Relaxed structures: YPt4Ge

Films of YPt4Ge with (001) faces were cut to different thicknesses. Each has the bulk's composition, and bare surfaces. Indices refer to the conventional cell of the ordered crystal (Pmma). The in-plane lattice was held at the bulk's, and all atoms relaxed.

YPt4Ge (Pmma), relaxed in PBEsol:
{"group": "Pmma", "cell": {"a": 7.5, "b": 3.972, "c": 6.849}, "sites": [["Ge", "2e", 0.25, 0, 0.7721], ["Pt", "2a", 0, 0, 0], ["Pt", "2f", 0.25, 0.5, 0.0561], ["Pt", "4j", 0.0495, 0.5, 0.6943], ["Y", "2e", 0.25, 0, 0.3603]]}

The (001) surface of YPt4Ge (Pmma), 6.8 Å film, relaxed in r2SCAN:
12
Lattice="7.5548 0 0 0 3.9848 0 0 0 17.9361" pbc="T T F"
Y 1.889 0 6.547
Ge 5.666 0 6.668
Pt 4.251 1.992 7.082
Pt 7.081 1.992 7.082
Pt 1.889 1.992 8.402
Pt 0 0 8.968
Pt 3.777 0 8.968
Pt 5.666 1.992 9.534
Pt 0.473 1.992 10.854
Pt 3.304 1.992 10.854
Ge 1.889 0 11.268
Y 5.666 0 11.389

The (001) surface of YPt4Ge (Pmma), 6.8 Å film, relaxed in PBEsol:
12
Lattice="7.5002 0 0 0 3.9716 0 0 0 17.9361" pbc="T T F"
Y 1.875 0 6.568
Ge 5.625 0 6.717
Pt 4.206 1.986 7.095
Pt 7.045 1.986 7.095
Pt 1.875 1.986 8.429
Pt 0 0 8.968
Pt 3.75 0 8.968
Pt 5.625 1.986 9.507
Pt 0.456 1.986 10.842
Pt 3.294 1.986 10.842
Ge 1.875 0 11.219
Y 5.625 0 11.369

The (001) surface of YPt4Ge (Pmma), 13.7 Å film, relaxed in r2SCAN:
24
Lattice="7.5548 0 0 0 3.9848 0 0 0 24.7857" pbc="T T F"
Y 1.889 0 6.561
Ge 5.666 0 6.664
Pt 4.221 1.992 7.046
Pt 7.111 1.992 7.046
Pt 1.889 1.992 8.532
Pt 3.863 0 8.934
Pt 7.469 0 8.934
Pt 5.666 1.992 9.491
Ge 1.889 0 10.382
Pt 0.415 1.992 11.064
Pt 3.362 1.992 11.064
Y 5.666 0 11.504
Y 1.889 0 13.282
Pt 4.192 1.992 13.722
Pt 7.14 1.992 13.722
Ge 5.666 0 14.404
Pt 1.889 1.992 15.294
Pt 0.085 0 15.851
Pt 3.692 0 15.851
Pt 5.666 1.992 16.253
Pt 0.444 1.992 17.739
Pt 3.334 1.992 17.739
Ge 1.889 0 18.122
Y 5.666 0 18.224

The (001) surface of YPt4Ge (Pmma), 13.7 Å film, relaxed in PBEsol:
24
Lattice="7.5002 0 0 0 3.9716 0 0 0 24.7857" pbc="T T F"
Y 1.875 0 6.612
Ge 5.625 0 6.708
Pt 4.182 1.986 7.091
Pt 7.068 1.986 7.091
Pt 1.875 1.986 8.577
Pt 3.839 0 8.96
Pt 7.411 0 8.96
Pt 5.625 1.986 9.502
Ge 1.875 0 10.419
Pt 0.402 1.986 11.073
Pt 3.348 1.986 11.073
Y 5.625 0 11.505
Y 1.875 0 13.28
Pt 4.152 1.986 13.713
Pt 7.098 1.986 13.713
Ge 5.625 0 14.367
Pt 1.875 1.986 15.284
Pt 0.089 0 15.825
Pt 3.661 0 15.825
Pt 5.625 1.986 16.209
Pt 0.432 1.986 17.694
Pt 3.318 1.986 17.694
Ge 1.875 0 18.078
Y 5.625 0 18.173

The (001) surface of YPt4Ge (Pmma), 20.5 Å film, relaxed in r2SCAN:
36
Lattice="7.5548 0 0 0 3.9848 0 0 0 31.6352" pbc="T T F"
Y 1.889 0 6.523
Ge 5.666 0 6.638
Pt 4.215 1.992 7.009
Pt 7.118 1.992 7.009
Pt 1.889 1.992 8.506
Pt 3.861 0 8.904
Pt 7.471 0 8.904
Pt 5.666 1.992 9.438
Ge 1.889 0 10.35
Pt 0.419 1.992 11.059
Pt 3.358 1.992 11.059
Y 5.666 0 11.417
Y 1.889 0 13.253
Pt 4.163 1.992 13.725
Pt 7.169 1.992 13.725
Ge 5.666 0 14.273
Pt 1.889 1.992 15.389
Pt 0 0 15.818
Pt 3.777 0 15.818
Pt 5.666 1.992 16.246
Ge 1.889 0 17.362
Pt 0.385 1.992 17.911
Pt 3.392 1.992 17.911
Y 5.666 0 18.382
Y 1.889 0 20.218
Pt 4.196 1.992 20.576
Pt 7.136 1.992 20.576
Ge 5.666 0 21.285
Pt 1.889 1.992 22.197
Pt 0.083 0 22.732
Pt 3.694 0 22.732
Pt 5.666 1.992 23.129
Pt 0.437 1.992 24.626
Pt 3.34 1.992 24.626
Ge 1.889 0 24.997
Y 5.666 0 25.113

The (001) surface of YPt4Ge (Pmma), 20.5 Å film, relaxed in PBEsol:
36
Lattice="7.5002 0 0 0 3.9716 0 0 0 31.6352" pbc="T T F"
Y 1.875 0 6.603
Ge 5.625 0 6.71
Pt 4.176 1.986 7.083
Pt 7.074 1.986 7.083
Pt 1.875 1.986 8.577
Pt 3.835 0 8.958
Pt 7.415 0 8.958
Pt 5.625 1.986 9.48
Ge 1.875 0 10.418
Pt 0.405 1.986 11.093
Pt 3.345 1.986 11.093
Y 5.625 0 11.449
Y 1.875 0 13.284
Pt 4.122 1.986 13.743
Pt 7.128 1.986 13.743
Ge 5.625 0 14.265
Pt 1.875 1.986 15.405
Pt 0 0 15.818
Pt 3.75 0 15.818
Pt 5.625 1.986 16.23
Ge 1.875 0 17.371
Pt 0.372 1.986 17.892
Pt 3.378 1.986 17.892
Y 5.625 0 18.351
Y 1.875 0 20.187
Pt 4.155 1.986 20.542
Pt 7.095 1.986 20.542
Ge 5.625 0 21.217
Pt 1.875 1.986 22.155
Pt 0.085 0 22.678
Pt 3.665 0 22.678
Pt 5.625 1.986 23.058
Pt 0.426 1.986 24.553
Pt 3.324 1.986 24.553
Ge 1.875 0 24.926
Y 5.625 0 25.033
